Relaxed structures: CaSn2Te3

Films of CaSn2Te3 with (10-10) faces were cut to different thicknesses. Each has the bulk's composition, and bare surfaces. Indices refer to the conventional cell of the ordered crystal (P-3m1). On the cubic axes of the simpler crystal in which Ca and Sn aren't told apart, (10-10) is of the type {211}. The in-plane lattice was held at the bulk's, and all atoms relaxed.

CaSn2Te3 (P-3m1), relaxed in r2SCAN+rVV10:
{"group": "P-3m1", "cell": {"a": 4.491, "c": 11.07}, "sites": [["Ca", "1a", 0, 0, 0], ["Sn", "2d", "1/3", "2/3", 0.3353], ["Te", "1b", 0, 0, 0.5], ["Te", "2d", "1/3", "2/3", 0.8336]]}

The (10-10) surface of CaSn2Te3 (P-3m1), 3.9 Å film, relaxed in HSE06:
6
Lattice="4.5126 0 0 0 11.1073 0 0 0 15.5736" pbc="T T F"
Sn 0 3.861 6.725
Te 0 9.186 6.885
Ca 2.256 0 7.787
Te 2.256 5.554 7.787
Te 0 1.921 8.689
Sn 0 7.247 8.849

The (10-10) surface of CaSn2Te3 (P-3m1), 3.9 Å film, relaxed in PBEsol:
6
Lattice="4.4578 0 0 0 10.9937 0 0 0 15.5736" pbc="T T F"
Sn 0 3.768 6.796
Te 0 9.134 6.781
Ca 2.229 0 7.787
Te 2.229 5.497 7.787
Te 0 1.86 8.793
Sn 0 7.226 8.777

The (10-10) surface of CaSn2Te3 (P-3m1), 3.9 Å film, relaxed in r2SCAN:
6
Lattice="4.5187 0 0 0 11.1274 0 0 0 15.5736" pbc="T T F"
Sn 0 3.852 6.745
Te 0 9.217 6.858
Ca 2.259 0 7.787
Te 2.259 5.564 7.787
Te 0 1.911 8.716
Sn 0 7.275 8.829

The (10-10) surface of CaSn2Te3 (P-3m1), 3.9 Å film, relaxed in r2SCAN+rVV10:
6
Lattice="4.4916 0 0 0 11.0689 0 0 0 15.5736" pbc="T T F"
Sn 0 3.815 6.753
Te 0 9.166 6.824
Ca 2.246 0 7.787
Te 2.246 5.534 7.787
Te 0 1.903 8.749
Sn 0 7.254 8.82

The (10-10) surface of CaSn2Te3 (P-3m1), 7.7 Å film, relaxed in HSE06:
12
Lattice="4.5126 0 0 0 11.1073 0 0 0 19.4339" pbc="T T F"
Te 0 9.468 6.488
Sn 0 3.971 6.697
Te 2.256 5.54 7.67
Ca 2.256 10.982 7.842
Sn 0 7.7 8.705
Te 0 1.961 9.013
Te 2.256 9.146 10.421
Sn 2.256 3.407 10.728
Ca 0 0.125 11.592
Te 0 5.568 11.764
Sn 2.256 7.137 12.737
Te 2.256 1.64 12.946

The (10-10) surface of CaSn2Te3 (P-3m1), 7.7 Å film, relaxed in PBEsol:
12
Lattice="4.4578 0 0 0 10.9937 0 0 0 19.4339" pbc="T T F"
Te 0 9.38 6.471
Sn 0 3.966 6.807
Ca 2.229 10.878 7.828
Te 2.229 5.507 7.87
Sn 0 7.644 8.718
Te 0 1.902 9.033
Te 2.229 9.092 10.401
Sn 2.229 3.349 10.716
Ca 0 0.116 11.606
Te 0 5.486 11.564
Sn 2.229 7.028 12.627
Te 2.229 1.613 12.963

The (10-10) surface of CaSn2Te3 (P-3m1), 7.7 Å film, relaxed in r2SCAN:
12
Lattice="4.5187 0 0 0 11.1274 0 0 0 19.4339" pbc="T T F"
Te 0 9.489 6.473
Sn 0 3.962 6.702
Te 2.259 5.56 7.645
Ca 2.259 11.006 7.831
Sn 0 7.717 8.689
Te 0 1.951 9.026
Te 2.259 9.176 10.408
Sn 2.259 3.411 10.745
Ca 0 0.122 11.603
Te 0 5.568 11.789
Sn 2.259 7.166 12.732
Te 2.259 1.638 12.961

The (10-10) surface of CaSn2Te3 (P-3m1), 7.7 Å film, relaxed in r2SCAN+rVV10:
12
Lattice="4.4916 0 0 0 11.0689 0 0 0 19.4339" pbc="T T F"
Te 0 9.428 6.466
Sn 0 3.94 6.729
Te 2.246 5.526 7.714
Ca 2.246 10.957 7.82
Sn 0 7.675 8.693
Te 0 1.93 9.037
Te 2.246 9.139 10.397
Sn 2.246 3.394 10.74
Ca 0 0.112 11.614
Te 0 5.543 11.72
Sn 2.246 7.129 12.705
Te 2.246 1.641 12.968

The (10-10) surface of CaSn2Te3 (P-3m1), 11.6 Å film, relaxed in HSE06:
18
Lattice="4.5126 0 0 0 11.1073 0 0 0 23.2942" pbc="T T F"
Te 0 9.486 6.406
Sn 0 3.868 6.756
Te 2.256 5.526 7.717
Ca 2.256 11.046 7.747
Sn 0 7.843 8.714
Te 0 1.942 9.006
Te 2.256 9.298 10.333
Sn 2.256 3.917 10.38
Ca 0 0 11.647
Te 0 5.554 11.647
Sn 2.256 7.19 12.914
Te 2.256 1.81 12.961
Te 0 9.165 14.288
Sn 0 3.264 14.581
Ca 2.256 0.061 15.547
Te 2.256 5.581 15.577
Sn 0 7.239 16.538
Te 0 1.622 16.888

The (10-10) surface of CaSn2Te3 (P-3m1), 11.6 Å film, relaxed in PBEsol:
18
Lattice="4.4578 0 0 0 10.9937 0 0 0 23.2942" pbc="T T F"
Te 0 9.342 6.5
Sn 0 3.835 6.822
Te 2.229 5.529 7.758
Ca 2.229 10.902 7.812
Sn 0 7.693 8.82
Te 0 1.912 9.07
Sn 2.229 3.856 10.386
Te 2.229 9.184 10.392
Ca 0 0 11.647
Te 0 5.497 11.647
Te 2.229 1.809 12.903
Sn 2.229 7.138 12.908
Te 0 9.082 14.224
Sn 0 3.3 14.475
Ca 2.229 0.092 15.483
Te 2.229 5.464 15.536
Sn 0 7.159 16.473
Te 0 1.651 16.794

The (10-10) surface of CaSn2Te3 (P-3m1), 11.6 Å film, relaxed in r2SCAN:
18
Lattice="4.5187 0 0 0 11.1274 0 0 0 23.2942" pbc="T T F"
Te 0 9.51 6.392
Sn 0 3.855 6.749
Te 2.259 5.532 7.701
Ca 2.259 11.07 7.74
Sn 0 7.864 8.7
Te 0 1.938 9.015
Te 2.259 9.323 10.326
Sn 2.259 3.93 10.378
Ca 0 0 11.647
Te 0 5.564 11.647
Sn 2.259 7.197 12.916
Te 2.259 1.804 12.968
Te 0 9.19 14.279
Sn 0 3.264 14.594
Ca 2.259 0.058 15.554
Te 2.259 5.595 15.594
Sn 0 7.273 16.545
Te 0 1.618 16.902

The (10-10) surface of CaSn2Te3 (P-3m1), 11.6 Å film, relaxed in r2SCAN+rVV10:
18
Lattice="4.4916 0 0 0 11.0689 0 0 0 23.2942" pbc="T T F"
Te 0 9.425 6.425
Sn 0 3.83 6.769
Te 2.246 5.516 7.72
Ca 2.246 11.001 7.757
Sn 0 7.788 8.739
Te 0 1.921 9.04
Te 2.246 9.263 10.346
Sn 2.246 3.897 10.388
Ca 0 0 11.647
Te 0 5.534 11.647
Te 2.246 1.806 12.948
Sn 2.246 7.172 12.906
Te 0 9.147 14.254
Sn 0 3.281 14.555
Ca 2.246 0.068 15.538
Te 2.246 5.553 15.574
Sn 0 7.239 16.525
Te 0 1.643 16.869

The (10-10) surface of CaSn2Te3 (P-3m1), 15.4 Å film, relaxed in HSE06:
24
Lattice="4.5126 0 0 0 11.1073 0 0 0 27.1546" pbc="T T F"
Te 0 9.439 6.349
Sn 0 3.942 6.719
Ca 2.256 11.029 7.668
Te 2.256 5.549 7.771
Sn 0 7.89 8.706
Te 0 1.938 8.882
Te 2.256 9.349 10.282
Sn 2.256 3.853 10.35
Ca 0 0.084 11.598
Te 0 5.535 11.627
Te 2.256 1.835 12.999
Sn 2.256 7.338 13.05
Sn 0 3.77 14.105
Te 0 9.273 14.155
Te 2.256 5.573 15.528
Ca 2.256 11.023 15.557
Sn 0 7.254 16.805
Te 0 1.759 16.872
Te 2.256 9.17 18.273
Sn 2.256 3.217 18.449
Te 0 5.558 19.384
Ca 0 0.078 19.486
Sn 2.256 7.166 20.436
Te 2.256 1.668 20.806

The (10-10) surface of CaSn2Te3 (P-3m1), 15.4 Å film, relaxed in PBEsol:
24
Lattice="4.4578 0 0 0 10.9937 0 0 0 27.1546" pbc="T T F"
Te 0 9.312 6.473
Sn 0 3.891 6.822
Te 2.229 5.537 7.844
Ca 2.229 10.885 7.784
Sn 0 7.742 8.829
Te 0 1.903 9.001
Sn 2.229 3.788 10.401
Te 2.229 9.221 10.387
Ca 0 0.072 11.645
Te 0 5.521 11.62
Te 2.229 1.826 12.99
Sn 2.229 7.241 13.036
Sn 0 3.753 14.119
Te 0 9.168 14.164
Te 2.229 5.472 15.535
Ca 2.229 10.922 15.509
Te 0 1.772 16.768
Sn 0 7.206 16.753
Te 2.229 9.091 18.154
Sn 2.229 3.252 18.326
Te 0 5.456 19.311
Ca 0 0.109 19.37
Sn 2.229 7.103 20.333
Te 2.229 1.682 20.681

The (10-10) surface of CaSn2Te3 (P-3m1), 15.4 Å film, relaxed in r2SCAN:
24
Lattice="4.5187 0 0 0 11.1274 0 0 0 27.1546" pbc="T T F"
Te 0 9.466 6.333
Sn 0 3.927 6.708
Te 2.259 5.558 7.746
Ca 2.259 11.055 7.661
Sn 0 7.91 8.688
Te 0 1.936 8.891
Sn 2.259 3.871 10.342
Te 2.259 9.373 10.273
Ca 0 0.08 11.597
Te 0 5.551 11.628
Te 2.259 1.831 12.993
Sn 2.259 7.353 13.05
Sn 0 3.774 14.105
Te 0 9.296 14.162
Te 2.259 5.576 15.527
Ca 2.259 11.048 15.557
Sn 0 7.257 16.812
Te 0 1.755 16.882
Te 2.259 9.192 18.263
Sn 2.259 3.217 18.467
Te 0 5.569 19.409
Ca 0 0.073 19.494
Sn 2.259 7.2 20.447
Te 2.259 1.661 20.821

The (10-10) surface of CaSn2Te3 (P-3m1), 15.4 Å film, relaxed in r2SCAN+rVV10:
24
Lattice="4.4916 0 0 0 11.0689 0 0 0 27.1546" pbc="T T F"
Te 0 9.381 6.385
Sn 0 3.895 6.746
Ca 2.246 10.982 7.701
Te 2.246 5.535 7.779
Sn 0 7.83 8.744
Te 0 1.916 8.94
Te 2.246 9.305 10.316
Sn 2.246 3.837 10.37
Ca 0 0.074 11.615
Te 0 5.535 11.628
Te 2.246 1.827 12.992
Sn 2.246 7.307 13.039
Sn 0 3.762 14.115
Te 0 9.242 14.163
Te 2.246 5.534 15.527
Ca 2.246 10.995 15.54
Te 0 1.764 16.839
Sn 0 7.232 16.784
Te 2.246 9.153 18.215
Sn 2.246 3.238 18.411
Te 0 5.534 19.375
Ca 0 0.087 19.454
Sn 2.246 7.174 20.409
Te 2.246 1.688 20.769
